Relaxed structures: FeSi

The amount of Sn in FeSi was varied, by putting it in place of one Fe atom in cells of 64, 32 and 16 atoms. In each cell the atoms and the lattice relaxed.

Sn substituting for Fe in FeSi (P213), 3.12% Sn, spin-polarized, relaxed in PBEsol (our DFT code):
{"group": "R3", "cell": {"a": 12.508, "c": 15.41}, "sites": [["Fe", "3a", 0, 0, 0.9427], ["Fe", "9b", 0.0026, 0.5034, 0.9423], ["Fe", "9b", 0.0075, 0.8772, 0.1825], ["Fe", "9b", 0.0084, 0.3791, 0.1852], ["Fe", "9b", 0.0087, 0.8777, 0.6879], ["Fe", "9b", 0.0111, 0.3799, 0.6841], ["Fe", "9b", 0.0373, 0.8254, 0.0182], ["Fe", "9b", 0.0373, 0.8306, 0.5202], ["Fe", "9b", 0.1663, 0.8322, 0.7764], ["Fe", "9b", 0.1739, 0.7118, 0.5183], ["Fe", "9b", 0.1787, 0.7128, 0.0162], ["Si", "3a", 0, 0, 0.2856], ["Si", "3a", 0, 0, 0.7964], ["Si", "9b", 0.0487, 0.6953, 0.4019], ["Si", "9b", 0.0531, 0.1972, 0.9016], ["Si", "9b", 0.0537, 0.6984, 0.901], ["Si", "9b", 0.0647, 0.2182, 0.3972], ["Si", "9b", 0.1362, 0.0225, 0.0668], ["Si", "9b", 0.1441, 0.4473, 0.9003], ["Si", "9b", 0.1444, 0.4505, 0.405], ["Si", "9b", 0.1471, 0.021, 0.5811], ["Si", "9b", 0.1659, 0.8303, 0.6286], ["Si", "9b", 0.1675, 0.832, 0.1269], ["Sn", "3a", 0, 0, 0.4509]]}

Sn substituting for Fe in FeSi (P213), 6.25% Sn, spin-polarized, relaxed in PBEsol (our DFT code):
{"group": "R3", "cell": {"a": 12.567, "c": 7.776}, "sites": [["Fe", "9b", 0.0457, 0.2011, 0.6975], ["Fe", "9b", 0.0471, 0.7024, 0.7011], ["Fe", "9b", 0.1334, 0.0089, 0.3696], ["Fe", "9b", 0.1636, 0.4602, 0.7055], ["Fe", "9b", 0.1648, 0.3349, 0.2182], ["Si", "3a", 0, 0, 0.5715], ["Si", "9b", 0.0044, 0.5003, 0.5871], ["Si", "9b", 0.0194, 0.3819, 0.1354], ["Si", "9b", 0.0206, 0.8737, 0.16], ["Si", "9b", 0.0269, 0.8114, 0.4739], ["Si", "9b", 0.1796, 0.7325, 0.4613], ["Sn", "3a", 0, 0, 0.9001]]}

Sn substituting for Fe in FeSi (P213), 12.5% Sn, spin-polarized, relaxed in PBEsol (our DFT code):
{"group": "R3", "cell": {"a": 6.348, "c": 15.776}, "sites": [["Fe", "3a", 0, 0, 0.944], ["Fe", "9b", 0.0756, 0.4062, 0.8491], ["Fe", "9b", 0.0946, 0.3867, 0.3503], ["Si", "3a", 0, 0, 0.2843], ["Si", "3a", 0, 0, 0.7922], ["Si", "9b", 0.0123, 0.7756, 0.0651], ["Si", "9b", 0.0407, 0.6245, 0.2455], ["Sn", "3a", 0, 0, 0.4495]]}

Sn substituting for Fe in FeSi (P213), 12.5% Sn, spin-polarized, relaxed in LDA (CP2K):
{"group": "R3", "cell": {"a": 6.299, "c": 15.64}, "sites": [["Fe", "3a", 0, 0, 0.9438], ["Fe", "9b", 0.0753, 0.4063, 0.8491], ["Fe", "9b", 0.0942, 0.3865, 0.3504], ["Si", "3a", 0, 0, 0.2837], ["Si", "3a", 0, 0, 0.7919], ["Si", "9b", 0.0121, 0.7758, 0.0653], ["Si", "9b", 0.0409, 0.6238, 0.2457], ["Sn", "3a", 0, 0, 0.449]]}
